Relaxed structures: SrNiCu2

In SrNiCu2, every Sr atom was replaced by Ba or La. Each began in the structure of SrNiCu2, and the atoms and the lattice relaxed within its symmetry.

SrNiCu2 (R-3m), relaxed in optB86b-vdW (VASP):
{"group": "R-3m", "cell": {"a": 4.141, "c": 15.317}, "sites": [["Cu", "6c", 0, 0, 0.1913], ["Ni", "3b", 0, 0, 0.5], ["Sr", "3a", 0, 0, 0]]}

SrNiCu2 (R-3m), relaxed in SCAN (VASP):
{"group": "R-3m", "cell": {"a": 4.099, "c": 15.483}, "sites": [["Cu", "6c", 0, 0, 0.1877], ["Ni", "3b", 0, 0, 0.5], ["Sr", "3a", 0, 0, 0]]}

SrNiCu2 (R-3m), relaxed in mBEEF (VASP):
{"group": "R-3m", "cell": {"a": 4.125, "c": 15.633}, "sites": [["Cu", "6c", 0, 0, 0.1894], ["Ni", "3b", 0, 0, 0.5], ["Sr", "3a", 0, 0, 0]]}

BaNiCu2 (R-3m), relaxed in optB86b-vdW (VASP):
{"group": "R-3m", "cell": {"a": 4.193, "c": 16.076}, "sites": [["Ba", "3a", 0, 0, 0], ["Cu", "6c", 0, 0, 0.1876], ["Ni", "3b", 0, 0, 0.5]]}

BaNiCu2 (R-3m), relaxed in SCAN (VASP):
{"group": "R-3m", "cell": {"a": 4.157, "c": 16.217}, "sites": [["Ba", "3a", 0, 0, 0], ["Cu", "6c", 0, 0, 0.1845], ["Ni", "3b", 0, 0, 0.5]]}

BaNiCu2 (R-3m), relaxed in mBEEF (VASP):
{"group": "R-3m", "cell": {"a": 4.195, "c": 16.338}, "sites": [["Ba", "3a", 0, 0, 0], ["Cu", "6c", 0, 0, 0.184], ["Ni", "3b", 0, 0, 0.5]]}

BaNiCu2 (R-3m), relaxed in WC (SIESTA):
{"group": "R-3m", "cell": {"a": 4.143, "c": 16.091}, "sites": [["Ba", "3a", 0, 0, 0], ["Cu", "6c", 0, 0, 0.1876], ["Ni", "3b", 0, 0, 0.5]]}

LaNiCu2 (R-3m), relaxed in PBEsol (our DFT code):
{"group": "R-3m", "cell": {"a": 4.113, "c": 14.394}, "sites": [["Cu", "6c", 0, 0, 0.1977], ["La", "3a", 0, 0, 0], ["Ni", "3b", 0, 0, 0.5]]}

LaNiCu2 (R-3m), relaxed in optB86b-vdW (VASP):
{"group": "R-3m", "cell": {"a": 4.151, "c": 14.469}, "sites": [["Cu", "6c", 0, 0, 0.1998], ["La", "3a", 0, 0, 0], ["Ni", "3b", 0, 0, 0.5]]}

LaNiCu2 (R-3m), relaxed in SCAN (VASP):
{"group": "R-3m", "cell": {"a": 4.119, "c": 14.591}, "sites": [["Cu", "6c", 0, 0, 0.1958], ["La", "3a", 0, 0, 0], ["Ni", "3b", 0, 0, 0.5]]}

LaNiCu2 (R-3m), relaxed in mBEEF (VASP):
{"group": "R-3m", "cell": {"a": 4.141, "c": 14.542}, "sites": [["Cu", "6c", 0, 0, 0.1961], ["La", "3a", 0, 0, 0], ["Ni", "3b", 0, 0, 0.5]]}

LaNiCu2 (R-3m), relaxed in WC (SIESTA):
{"group": "R-3m", "cell": {"a": 4.101, "c": 14.394}, "sites": [["Cu", "6c", 0, 0, 0.1989], ["La", "3a", 0, 0, 0], ["Ni", "3b", 0, 0, 0.5]]}

LaNiCu2 (R-3m), held on the lattice of SrNiCu2, relaxed in r2SCAN (our DFT code):
{"group": "R-3m", "cell": {"a": 4.121, "c": 15.529}, "sites": [["Cu", "6c", 0, 0, 0.1959], ["La", "3a", 0, 0, 0], ["Ni", "3b", 0, 0, 0.5]]}

LaNiCu2 (R-3m), held on the lattice of SrNiCu2, relaxed in PBEsol (our DFT code):
{"group": "R-3m", "cell": {"a": 4.103, "c": 15.296}, "sites": [["Cu", "6c", 0, 0, 0.196], ["La", "3a", 0, 0, 0], ["Ni", "3b", 0, 0, 0.5]]}

LaNiCu2 (R-3m), held on the lattice of SrNiCu2, relaxed in optB86b-vdW (VASP):
{"group": "R-3m", "cell": {"a": 4.141, "c": 15.317}, "sites": [["Cu", "6c", 0, 0, 0.1984], ["La", "3a", 0, 0, 0], ["Ni", "3b", 0, 0, 0.5]]}

LaNiCu2 (R-3m), held on the lattice of SrNiCu2, relaxed in SCAN (VASP):
{"group": "R-3m", "cell": {"a": 4.1, "c": 15.477}, "sites": [["Cu", "6c", 0, 0, 0.1966], ["La", "3a", 0, 0, 0], ["Ni", "3b", 0, 0, 0.5]]}

LaNiCu2 (R-3m), held on the lattice of SrNiCu2, relaxed in mBEEF (VASP):
{"group": "R-3m", "cell": {"a": 4.125, "c": 15.632}, "sites": [["Cu", "6c", 0, 0, 0.1961], ["La", "3a", 0, 0, 0], ["Ni", "3b", 0, 0, 0.5]]}

LaNiCu2 (R-3m), held on the lattice of SrNiCu2, relaxed in WC (SIESTA):
{"group": "R-3m", "cell": {"a": 4.099, "c": 15.35}, "sites": [["Cu", "6c", 0, 0, 0.197], ["La", "3a", 0, 0, 0], ["Ni", "3b", 0, 0, 0.5]]}
